Relaxed structures: Ga20PbN9P12

A second Pb atom was put on Ga sites at different distances from the first, in Pb-doped Ga7N3P4. All runs used one cell of 42 atoms, in which the atoms and the lattice relaxed.

Ga20PbN9P12 (Cm), relaxed in r2SCAN:
{"group": "Cm", "cell": {"a": 6.25, "b": 10.823, "c": 20.827, "beta": 95.73}, "sites": [["Ga", "2a", 0.0402, 0, 0.1181], ["Ga", "2a", 0.1269, 0.5, 0.8802], ["Ga", "2a", 0.1846, 0, 0.566], ["Ga", "2a", 0.2616, 0.5, 0.2758], ["Ga", "2a", 0.3332, 0, 0.9996], ["Ga", "2a", 0.4071, 0.5, 0.7232], ["Ga", "4b", 0.0389, 0.3338, 0.118], ["Ga", "4b", 0.1266, 0.1667, 0.88], ["Ga", "4b", 0.1906, 0.3313, 0.566], ["Ga", "4b", 0.2572, 0.1681, 0.2758], ["Ga", "4b", 0.3333, 0.3333, 0.9999], ["Ga", "4b", 0.408, 0.1664, 0.7232], ["Ga", "4b", 0.4814, 0.3333, 0.4442], ["N", "2a", 0.0144, 0.5, 0.5434], ["N", "2a", 0.1583, 0.5, 0.9745], ["N", "2a", 0.3645, 0, 0.0935], ["N", "4b", 0.0124, 0.1666, 0.5371], ["N", "4b", 0.1581, 0.1667, 0.9743], ["N", "4b", 0.3647, 0.3333, 0.0939], ["P", "2a", 0.0799, 0, 0.2332], ["P", "2a", 0.2253, 0, 0.6792], ["P", "2a", 0.3285, 0.5, 0.3898], ["P", "2a", 0.4449, 0.5, 0.8356], ["P", "4b", 0.0766, 0.3344, 0.2332], ["P", "4b", 0.2269, 0.3328, 0.6792], ["P", "4b", 0.2806, 0.1826, 0.3898], ["P", "4b", 0.4453, 0.1665, 0.8356], ["Pb", "2a", 0.4793, 0, 0.4376]]}

Ga20PbN9P12 (Cm), relaxed in PBEsol:
{"group": "Cm", "cell": {"a": 6.231, "b": 10.789, "c": 20.82, "beta": 95.71}, "sites": [["Ga", "2a", 0.0402, 0, 0.1179], ["Ga", "2a", 0.127, 0.5, 0.8804], ["Ga", "2a", 0.1853, 0, 0.5659], ["Ga", "2a", 0.2616, 0.5, 0.276], ["Ga", "2a", 0.3331, 0, 0.9995], ["Ga", "2a", 0.4072, 0.5, 0.7233], ["Ga", "4b", 0.0388, 0.3338, 0.1179], ["Ga", "4b", 0.1267, 0.1667, 0.8802], ["Ga", "4b", 0.1902, 0.3317, 0.5658], ["Ga", "4b", 0.2572, 0.1682, 0.276], ["Ga", "4b", 0.3333, 0.3333, 0.9998], ["Ga", "4b", 0.408, 0.1664, 0.7233], ["Ga", "4b", 0.4816, 0.3333, 0.4448], ["N", "2a", 0.0143, 0.5, 0.5431], ["N", "2a", 0.1584, 0.5, 0.9747], ["N", "2a", 0.3645, 0, 0.0936], ["N", "4b", 0.0125, 0.1666, 0.5376], ["N", "4b", 0.1582, 0.1667, 0.9746], ["N", "4b", 0.3647, 0.3333, 0.094], ["P", "2a", 0.0799, 0, 0.2329], ["P", "2a", 0.2254, 0, 0.679], ["P", "2a", 0.3305, 0.5, 0.3895], ["P", "2a", 0.4449, 0.5, 0.8354], ["P", "4b", 0.0765, 0.3345, 0.2329], ["P", "4b", 0.2268, 0.3329, 0.679], ["P", "4b", 0.2795, 0.1837, 0.3896], ["P", "4b", 0.4452, 0.1665, 0.8354], ["Pb", "2a", 0.4791, 0, 0.437]]}

Ga19Pb2N9P12 (P1), close pair, relaxed in r2SCAN:
42
Lattice="0.0004 -6.3064 -0.0071 -5.4495 -3.1529 -0.0035 1.8167 -1.0747 -20.7238" pbc="T T T"
N -3.633 -6.324 -20.227
N 0.005 -6.33 -20.224
N -1.82 -3.177 -20.221
Ga -3.633 -6.326 -18.268
Ga 0.005 -6.331 -18.264
Ga -1.82 -3.18 -18.261
P -3.631 -8.419 -17.358
P -1.811 -5.28 -17.356
P -0.005 -2.127 -17.353
Ga -3.633 -8.403 -15.014
Ga -1.792 -5.301 -15.013
Ga -0.024 -2.148 -15.01
P -3.633 -4.225 -14.211
P -1.809 -7.387 -14.078
P -0.006 -4.234 -14.075
Ga -1.783 -7.41 -11.691
Ga -0.033 -4.257 -11.688
Pb -3.633 -4.21 -11.553
N -3.633 -6.847 -11.204
N -0.434 -6.098 -11.047
N -1.383 -2.945 -11.043
Ga -0.089 -6.263 -9.178
Ga -1.728 -3.11 -9.175
Pb -3.633 -6.36 -9.079
P -3.633 -8.649 -8.105
P -1.699 -5.125 -8.042
P -0.117 -1.972 -8.039
Ga -3.633 -8.44 -5.756
Ga -1.819 -5.232 -5.706
Ga 0.002 -2.079 -5.702
P -1.835 -7.35 -4.863
P 0.019 -4.196 -4.86
P -3.633 -4.201 -4.81
Ga -1.824 -7.351 -2.493
Ga -3.633 -4.2 -2.466
Ga 0.009 -4.199 -2.489
N -3.632 -6.305 -1.959
N -0.003 -6.301 -1.97
N -1.813 -3.149 -1.964
Ga -3.633 -6.307 -0.019
Ga -0.005 -6.3 -0.026
Ga -1.811 -3.148 -0.021

Ga19Pb2N9P12 (P1), close pair, relaxed in PBEsol:
42
Lattice="0.0004 -6.2834 -0.0054 -5.4369 -3.1413 -0.0027 1.8124 -1.0651 -20.7101" pbc="T T T"
N -3.625 -6.295 -20.216
N 0.003 -6.3 -20.212
N -1.816 -3.16 -20.211
Ga -3.625 -6.297 -18.257
Ga 0.004 -6.301 -18.252
Ga -1.815 -3.161 -18.252
P -3.623 -8.386 -17.339
P -1.808 -5.257 -17.338
P -0.004 -2.115 -17.336
Ga -3.624 -8.367 -15.003
Ga -1.791 -5.273 -15.002
Ga -0.022 -2.131 -15
P -3.625 -4.204 -14.183
P -1.806 -7.354 -14.064
P -0.005 -4.212 -14.062
Ga -1.784 -7.375 -11.687
Ga -0.027 -4.234 -11.684
Pb -3.625 -4.196 -11.528
N -3.624 -6.795 -11.195
N -0.424 -6.075 -11.053
N -1.388 -2.934 -11.051
Ga -0.087 -6.243 -9.186
Ga -1.725 -3.101 -9.183
Pb -3.624 -6.341 -9.057
P -3.624 -8.638 -8.098
P -1.686 -5.103 -8.034
P -0.126 -1.961 -8.031
Ga -3.625 -8.408 -5.756
Ga -1.815 -5.211 -5.703
Ga 0.002 -2.069 -5.701
P -1.833 -7.322 -4.855
P 0.02 -4.181 -4.853
P -3.625 -4.184 -4.801
Ga -1.82 -7.325 -2.485
Ga -3.624 -4.186 -2.458
Ga 0.009 -4.184 -2.483
N -3.624 -6.281 -1.958
N -0.004 -6.278 -1.969
N -1.808 -3.137 -1.964
Ga -3.624 -6.284 -0.013
Ga -0.005 -6.278 -0.021
Ga -1.807 -3.137 -0.017

Ga19Pb2N9P12 (Cm), middle pair, relaxed in r2SCAN:
{"group": "Cm", "cell": {"a": 6.205, "b": 10.853, "c": 21.159, "beta": 94.1}, "sites": [["Ga", "2a", 0.0465, 0, 0.1219], ["Ga", "2a", 0.1558, 0.5, 0.883], ["Ga", "2a", 0.2467, 0.5, 0.2742], ["Ga", "2a", 0.3509, 0, 0.0032], ["Ga", "2a", 0.4505, 0, 0.4315], ["Ga", "4b", 0.0444, 0.3328, 0.1214], ["Ga", "4b", 0.1374, 0.3239, 0.5487], ["Ga", "4b", 0.1537, 0.1671, 0.8877], ["Ga", "4b", 0.2487, 0.166, 0.2762], ["Ga", "4b", 0.3489, 0.3354, 0.0037], ["Ga", "4b", 0.4427, 0.1692, 0.7284], ["Ga", "4b", 0.4519, 0.3321, 0.4287], ["N", "2a", 0.0244, 0, 0.0296], ["N", "2a", 0.129, 0, 0.4529], ["N", "2a", 0.3282, 0, 0.9111], ["N", "4b", 0.0227, 0.333, 0.0289], ["N", "4b", 0.1235, 0.3229, 0.4567], ["N", "4b", 0.3293, 0.336, 0.912], ["P", "2a", 0.1227, 0.5, 0.7674], ["P", "2a", 0.2204, 0.5, 0.1645], ["P", "2a", 0.2662, 0.5, 0.5879], ["P", "2a", 0.4272, 0, 0.3199], ["P", "4b", 0.1314, 0.1752, 0.778], ["P", "4b", 0.2215, 0.1667, 0.1659], ["P", "4b", 0.3487, 0.1855, 0.6122], ["P", "4b", 0.4223, 0.3344, 0.3181], ["Pb", "2a", 0.1532, 0, 0.5606], ["Pb", "2a", 0.474, 0.5, 0.7092]]}

Ga19Pb2N9P12 (Cm), middle pair, relaxed in PBEsol:
{"group": "Cm", "cell": {"a": 6.151, "b": 10.796, "c": 21.182, "beta": 93.79}, "sites": [["Ga", "2a", 0.0477, 0, 0.1209], ["Ga", "2a", 0.161, 0.5, 0.8818], ["Ga", "2a", 0.2455, 0.5, 0.2742], ["Ga", "2a", 0.3545, 0, 0.0026], ["Ga", "2a", 0.4463, 0, 0.4326], ["Ga", "4b", 0.0454, 0.3328, 0.1206], ["Ga", "4b", 0.1277, 0.3259, 0.5484], ["Ga", "4b", 0.16, 0.1672, 0.8874], ["Ga", "4b", 0.2476, 0.1656, 0.276], ["Ga", "4b", 0.3521, 0.3353, 0.0031], ["Ga", "4b", 0.4479, 0.3335, 0.4294], ["Ga", "4b", 0.4537, 0.1694, 0.7263], ["N", "2a", 0.0269, 0, 0.0289], ["N", "2a", 0.1208, 0, 0.4527], ["N", "2a", 0.334, 0, 0.9106], ["N", "4b", 0.0252, 0.333, 0.0283], ["N", "4b", 0.1201, 0.3249, 0.4566], ["N", "4b", 0.3341, 0.3356, 0.9115], ["P", "2a", 0.1345, 0.5, 0.7664], ["P", "2a", 0.2197, 0.5, 0.1648], ["P", "2a", 0.2416, 0.5, 0.5957], ["P", "2a", 0.4248, 0, 0.3209], ["P", "4b", 0.1423, 0.1762, 0.778], ["P", "4b", 0.2207, 0.1666, 0.1661], ["P", "4b", 0.3371, 0.1868, 0.6133], ["P", "4b", 0.4197, 0.334, 0.3187], ["Pb", "2a", 0.1335, 0, 0.5617], ["Pb", "2a", 0.4921, 0.5, 0.7089]]}

Ga19Pb2N9P12 (P1), far pair, relaxed in r2SCAN:
42
Lattice="0.0003 -6.2732 -0.0028 -5.4358 -3.1364 -0.0031 1.8055 -1.0552 -20.9851" pbc="T T T"
N 0.034 -6.306 -20.508
N 1.761 -3.169 -20.515
N -1.82 -3.103 -20.507
Ga -3.692 -6.322 -18.579
Ga 0.053 -6.32 -18.566
Ga -1.819 -3.085 -18.565
P -1.823 -5.248 -17.876
P -3.629 -8.374 -17.543
P -0.003 -2.108 -17.54
Pb -1.803 -5.223 -15.286
Ga -3.621 -8.358 -15.183
Ga 0.008 -2.096 -15.179
P -1.799 -7.471 -14.142
P -3.749 -4.099 -14.139
P 0.127 -4.112 -14.12
Ga -1.807 -7.327 -11.763
Ga -3.627 -4.176 -11.762
Ga -0.034 -4.204 -11.755
N -3.63 -6.279 -11.388
N -0.029 -6.266 -11.193
N -1.818 -3.167 -11.193
Ga -0.012 -6.27 -9.243
Ga -1.814 -3.152 -9.243
Pb -3.61 -6.267 -9.141
P -3.626 -8.568 -8.139
P -1.633 -5.128 -8.1
P -0.176 -1.995 -8.135
Ga -3.627 -8.383 -5.785
Ga -1.795 -5.215 -5.756
Ga -0.022 -2.08 -5.781
P -1.828 -7.315 -4.893
P -3.632 -4.194 -4.896
P 0.016 -4.171 -4.888
Ga -1.819 -7.319 -2.519
Ga -3.626 -4.189 -2.521
Ga 0.008 -4.179 -2.515
N -3.621 -6.265 -2
N 0.009 -6.279 -2.01
N -1.822 -3.145 -2.01
Ga -3.624 -6.287 -0.06
Ga -0.012 -6.269 -0.067
Ga -1.804 -3.133 -0.067

Ga19Pb2N9P12 (P1), far pair, relaxed in PBEsol:
42
Lattice="0.0007 -6.2509 -0.0026 -5.4163 -3.1249 -0.0019 1.8032 -1.0509 -20.9736" pbc="T T T"
N -3.65 -6.277 -20.509
N 0.032 -6.278 -20.499
N -1.81 -3.099 -20.498
Ga -3.67 -6.297 -18.57
Ga 0.057 -6.296 -18.558
Ga -1.806 -3.077 -18.556
P -1.81 -5.229 -17.838
P -3.61 -8.344 -17.535
P 0.003 -2.1 -17.532
Pb -1.795 -5.204 -15.258
Ga -3.604 -8.327 -15.189
Ga 0.011 -2.088 -15.186
P -1.789 -7.453 -14.128
P -3.741 -4.078 -14.125
P 0.139 -4.092 -14.108
Ga -1.8 -7.3 -11.751
Ga -3.613 -4.162 -11.75
Ga -0.029 -4.186 -11.743
N -3.614 -6.256 -11.378
N -0.023 -6.246 -11.202
N -1.81 -3.152 -11.202
Ga -0.01 -6.249 -9.254
Ga -1.806 -3.142 -9.253
Pb -3.597 -6.247 -9.125
P -3.61 -8.551 -8.13
P -1.615 -5.105 -8.094
P -0.184 -1.983 -8.128
Ga -3.615 -8.351 -5.785
Ga -1.789 -5.196 -5.756
Ga -0.023 -2.072 -5.783
P -1.822 -7.289 -4.884
P -3.62 -4.178 -4.889
P 0.015 -4.154 -4.88
Ga -1.811 -7.292 -2.512
Ga -3.612 -4.174 -2.517
Ga 0.008 -4.164 -2.509
N 0.009 -6.256 -2.01
N -3.607 -6.243 -1.999
N -1.814 -3.133 -2.01
Ga -3.61 -6.257 -0.055
Ga -0.006 -6.249 -0.063
Ga -1.803 -3.125 -0.063
